Computed properties of Mo2CrAlN2 (P4mm)

This crystal was derived from Nb2CrAlN2 (P4mm; itself made from NbCrN by substitution) by replacing Nb by Mo.

Structure relaxed by PBEsol in the program VASP. Relaxed separately: the machine-learned potential PET-OMat-S.

Computing times, on virtual CPUs of a shared server
Method | k-points | One run
PBEsol (VASP) | 13×13×6 | 1.8 min on 1 CPU
TPSS (VASP) | 13×13×6 | 2.7 min on 2 CPUs
PET-OMat-S | n/a | under 1 s on 1 CPU
One run is the wall time to compute the 6-atom cell from scratch, at fixed geometry with those k-points, plus any analysis of its bands, orbitals and charges, which differs between methods.

The density of states is a broadened average over interpolated bands, and can be 20% or more from the value at the Fermi level itself. The properties listed below are for a state with no moment on Cr.

Method | Formation energy (eV/atom) | Volume per atom (Å³) | Bulk modulus (GPa) | Density of states at E_F (states/eV per atom)
PBEsol | −0.339 | 11.01 | n/a | 0.69
PET-OMat-S | −0.269 | 11.14 | 203 | n/a

It has no band gap in PBEsol, and the states at the Fermi level are mainly Mo d and Cr d.

At 0 K, PET-OMat-S finds it unstable, with imaginary vibration in a supercell of 24 atoms (down to 44i cm⁻¹).

{"space_group": "P4mm (No. 99)", "abc_angstrom": [2.896, 2.896, 7.877], "angles": [90, 90, 90], "sites": [["N", "1a", 0, 0, 0.1378], ["N", "1b", 0.5, 0.5, 0.8996], ["Al", "1b", 0.5, 0.5, 0.5758], ["Cr", "1a", 0, 0, 0.3883], ["Mo", "1b", 0.5, 0.5, 0.1759], ["Mo", "1a", 0, 0, 0.8227]]}